Crystal record: La4Ti2N4Te3S (Amm2)

This crystal was modelled from La2ZrN2Se2 (I4/mmm) by replacing Zr by Ti, then replacing Se by S, then replacing 75% of the S by Te in an ordered pattern.

Structure relaxed by HSE06 in the program VASP. Relaxed separately: r2SCAN (VASP) and the machine-learned potential SevenNet-l3i5.

Computing times, on virtual CPUs of a shared Intel Xeon server
Method | k-points | One run
HSE06 (VASP) | 2×2×2 | 5.1 min on 16 CPUs
r2SCAN (VASP) | 6×6×6 | 4.8 min on 16 CPUs
SevenNet-l3i5 | n/a | under 1 s on 1 CPU
One run is the wall time to compute the 14-atom cell from scratch, at fixed geometry with those k-points, plus any analysis of its bands, orbitals and charges, which differs between methods. Semilocal runs correct the energies, forces and stresses of HSE06 (VASP) for a coarse k-mesh, and a single run's time leaves them out.

Spin-orbit coupling is left out of the properties listed below, though the crystal holds Te. The formation energy's elemental references include the S8 molecule. The HSE06 k-mesh is coarse, which can put its gap about 0.1 eV off.

data_La4Ti2N4Te3S
_symmetry_space_group_name_H-M 'Amm2'
_symmetry_Int_Tables_number 38
_cell_length_a 5.837
_cell_length_b 5.834
_cell_length_c 17.074
_cell_angle_alpha 90
_cell_angle_beta 90
_cell_angle_gamma 90
loop_
_atom_site_label
_atom_site_fract_x
_atom_site_fract_y
_atom_site_fract_z
N1 0.2491 0.2491 0.0016
Te1 0.5 0 0.3216
Te2 0 0 0.8238
Te3 0 0 0.1771
S1 0.5 0 0.6481
Ti1 0 0 0.0015
Ti2 0.5 0 0.5064
La1 0.5 0 0.1041
La2 0 0 0.6026
La3 0 0 0.4037
La4 0.5 0 0.9048

Property | Method and value
Band gap (eV) | HSE06 gives 0.82, r2SCAN gives 0.37
Formation energy (eV/atom) | HSE06 gives −1.778, r2SCAN gives −1.861, SevenNet-l3i5 gives −1.598
Volume per atom (Å³) | HSE06 gives 20.76, r2SCAN gives 21.04, SevenNet-l3i5 gives 21.17
Bulk modulus (GPa) | SevenNet-l3i5 gives 57

In HSE06 the gap is direct in this ordered cell; the valence edge is mainly Te p and N p; the conduction edge is mainly Ti d. PBEsol in the program VASP disagrees on the band gap, giving 0.00 eV.

At 0 K, SevenNet-l3i5 finds no imaginary vibration in a supercell of 56 atoms. Its HSE06 energy of mixing from La2TiN2S2 and La2TiN2Te2 in the I4/mmm structure is +14 meV/atom.